Relaxed structures: Ti2Rh

In Ti2Rh, one Ti atom in 18 was replaced by Si, K or Lu. All runs used one cell of 27 atoms, in which the atoms and the lattice relaxed.

Ti2Rh (I4/mmm), relaxed in SOGGA (VASP):
{"group": "I4/mmm", "cell": {"a": 3.026, "c": 9.664}, "sites": [["Rh", "2a", 0, 0, 0], ["Ti", "4e", 0, 0, 0.338]]}

Si substituting for Ti in Ti2Rh (I4/mmm), 1 in 18, relaxed in r2SCAN (our DFT code):
{"group": "I4mm", "cell": {"a": 9.093, "c": 9.811}, "sites": [["Rh", "2a", 0, 0, 0.3222], ["Rh", "8c", 0.1671, 0.1671, 0.8347], ["Rh", "8d", 0, 0.3327, 0.3327], ["Si", "2a", 0, 0, 0.6755], ["Ti", "2a", 0, 0, 0.9898], ["Ti", "8c", 0.1625, 0.1625, 0.4969], ["Ti", "8c", 0.1671, 0.1671, 0.1694], ["Ti", "8d", 0, 0.3299, 0.6735], ["Ti", "8d", 0, 0.3353, 0.9959]]}

Si substituting for Ti in Ti2Rh (I4/mmm), 1 in 18, relaxed in PBEsol (our DFT code):
{"group": "I4mm", "cell": {"a": 9.044, "c": 9.696}, "sites": [["Rh", "2a", 0, 0, 0.3215], ["Rh", "8c", 0.1671, 0.1671, 0.8351], ["Rh", "8d", 0, 0.3327, 0.3326], ["Si", "2a", 0, 0, 0.6759], ["Ti", "2a", 0, 0, 0.9912], ["Ti", "8c", 0.1624, 0.1624, 0.4972], ["Ti", "8c", 0.1673, 0.1673, 0.1689], ["Ti", "8d", 0, 0.33, 0.6728], ["Ti", "8d", 0, 0.3352, 0.9963]]}

Si substituting for Ti in Ti2Rh (I4/mmm), 1 in 18, relaxed in SOGGA (VASP):
{"group": "I4mm", "cell": {"a": 9.025, "c": 9.667}, "sites": [["Rh", "2a", 0, 0, 0.3219], ["Rh", "8c", 0.167, 0.167, 0.835], ["Rh", "8d", 0, 0.3327, 0.3325], ["Si", "2a", 0, 0, 0.6762], ["Ti", "2a", 0, 0, 0.9914], ["Ti", "8c", 0.1625, 0.1625, 0.4972], ["Ti", "8c", 0.1674, 0.1674, 0.1689], ["Ti", "8d", 0, 0.33, 0.6727], ["Ti", "8d", 0, 0.3352, 0.9963]]}

Si substituting for Ti in Ti2Rh (I4/mmm), 1 in 18, relaxed in HSE06 (our DFT code):
{"group": "I4mm", "cell": {"a": 9.023, "c": 9.873}, "sites": [["Rh", "2a", 0, 0, 0.3236], ["Rh", "8c", 0.1674, 0.1674, 0.8346], ["Rh", "8d", 0, 0.3328, 0.3329], ["Si", "2a", 0, 0, 0.6748], ["Ti", "2a", 0, 0, 0.9898], ["Ti", "8c", 0.1628, 0.1628, 0.4967], ["Ti", "8c", 0.1669, 0.1669, 0.1694], ["Ti", "8d", 0, 0.3302, 0.6734], ["Ti", "8d", 0, 0.3352, 0.996]]}

K substituting for Ti in Ti2Rh (I4/mmm), 1 in 18, relaxed in r2SCAN (our DFT code):
{"group": "I4mm", "cell": {"a": 9.238, "c": 9.894}, "sites": [["K", "2a", 0, 0, 0.6617], ["Rh", "2a", 0, 0, 0.3266], ["Rh", "8c", 0.1724, 0.1724, 0.8419], ["Rh", "8d", 0, 0.3327, 0.333], ["Ti", "2a", 0, 0, 0.9936], ["Ti", "8c", 0.1666, 0.1666, 0.1711], ["Ti", "8c", 0.1736, 0.1736, 0.4874], ["Ti", "8d", 0, 0.3329, 0.9964], ["Ti", "8d", 0, 0.3402, 0.6748]]}

K substituting for Ti in Ti2Rh (I4/mmm), 1 in 18, relaxed in PBEsol (our DFT code):
{"group": "I4mm", "cell": {"a": 9.183, "c": 9.748}, "sites": [["K", "2a", 0, 0, 0.66], ["Rh", "2a", 0, 0, 0.326], ["Rh", "8c", 0.1723, 0.1723, 0.8411], ["Rh", "8d", 0, 0.3325, 0.3332], ["Ti", "2a", 0, 0, 0.9931], ["Ti", "8c", 0.1666, 0.1666, 0.1704], ["Ti", "8c", 0.1726, 0.1726, 0.4892], ["Ti", "8d", 0, 0.3332, 0.9967], ["Ti", "8d", 0, 0.3394, 0.6745]]}

K substituting for Ti in Ti2Rh (I4/mmm), 1 in 18, relaxed in SOGGA (VASP):
{"group": "I4mm", "cell": {"a": 9.159, "c": 9.723}, "sites": [["K", "2a", 0, 0, 0.6594], ["Rh", "2a", 0, 0, 0.3261], ["Rh", "8c", 0.1722, 0.1722, 0.8409], ["Rh", "8d", 0, 0.3324, 0.3332], ["Ti", "2a", 0, 0, 0.9931], ["Ti", "8c", 0.1666, 0.1666, 0.1704], ["Ti", "8c", 0.1723, 0.1723, 0.4895], ["Ti", "8d", 0, 0.3333, 0.9967], ["Ti", "8d", 0, 0.3393, 0.6746]]}

K substituting for Ti in Ti2Rh (I4/mmm), 1 in 18, relaxed in HSE06 (our DFT code):
{"group": "I4mm", "cell": {"a": 9.158, "c": 9.986}, "sites": [["K", "2a", 0, 0, 0.6618], ["Rh", "2a", 0, 0, 0.3274], ["Rh", "8c", 0.1717, 0.1717, 0.8424], ["Rh", "8d", 0, 0.3328, 0.333], ["Ti", "2a", 0, 0, 0.9948], ["Ti", "8c", 0.1666, 0.1666, 0.1711], ["Ti", "8c", 0.1752, 0.1752, 0.4862], ["Ti", "8d", 0, 0.3323, 0.9972], ["Ti", "8d", 0, 0.3405, 0.6741]]}

Lu substituting for Ti in Ti2Rh (I4/mmm), 1 in 18, relaxed in r2SCAN (our DFT code):
{"group": "I4mm", "cell": {"a": 9.211, "c": 9.874}, "sites": [["Lu", "2a", 0, 0, 0.6768], ["Rh", "2a", 0, 0, 0.3318], ["Rh", "8c", 0.1708, 0.1708, 0.8378], ["Rh", "8d", 0, 0.3336, 0.3323], ["Ti", "2a", 0, 0, 0.9967], ["Ti", "8c", 0.1663, 0.1663, 0.1718], ["Ti", "8c", 0.1693, 0.1693, 0.4914], ["Ti", "8d", 0, 0.3329, 0.9942], ["Ti", "8d", 0, 0.3368, 0.6712]]}

Lu substituting for Ti in Ti2Rh (I4/mmm), 1 in 18, relaxed in PBEsol (our DFT code):
{"group": "I4mm", "cell": {"a": 9.16, "c": 9.75}, "sites": [["Lu", "2a", 0, 0, 0.6756], ["Rh", "2a", 0, 0, 0.3317], ["Rh", "8c", 0.1708, 0.1708, 0.8377], ["Rh", "8d", 0, 0.3335, 0.3324], ["Ti", "2a", 0, 0, 0.9967], ["Ti", "8c", 0.1662, 0.1662, 0.1713], ["Ti", "8c", 0.1694, 0.1694, 0.4918], ["Ti", "8d", 0, 0.333, 0.9948], ["Ti", "8d", 0, 0.3366, 0.671]]}

Lu substituting for Ti in Ti2Rh (I4/mmm), 1 in 18, relaxed in SOGGA (VASP):
{"group": "I4mm", "cell": {"a": 9.139, "c": 9.725}, "sites": [["Lu", "2a", 0, 0, 0.6751], ["Rh", "2a", 0, 0, 0.3317], ["Rh", "8c", 0.1708, 0.1708, 0.8376], ["Rh", "8d", 0, 0.3335, 0.3325], ["Ti", "2a", 0, 0, 0.9966], ["Ti", "8c", 0.1662, 0.1662, 0.1713], ["Ti", "8c", 0.1694, 0.1694, 0.4918], ["Ti", "8d", 0, 0.3331, 0.9948], ["Ti", "8d", 0, 0.3365, 0.6711]]}

Lu substituting for Ti in Ti2Rh (I4/mmm), 1 in 18, relaxed in HSE06 (our DFT code):
{"group": "I4mm", "cell": {"a": 9.141, "c": 9.945}, "sites": [["Lu", "2a", 0, 0, 0.6779], ["Rh", "2a", 0, 0, 0.3314], ["Rh", "8c", 0.1709, 0.1709, 0.8381], ["Rh", "8d", 0, 0.3337, 0.3323], ["Ti", "2a", 0, 0, 0.9974], ["Ti", "8c", 0.1664, 0.1664, 0.1716], ["Ti", "8c", 0.1693, 0.1693, 0.4914], ["Ti", "8d", 0, 0.3328, 0.9944], ["Ti", "8d", 0, 0.3371, 0.6705]]}
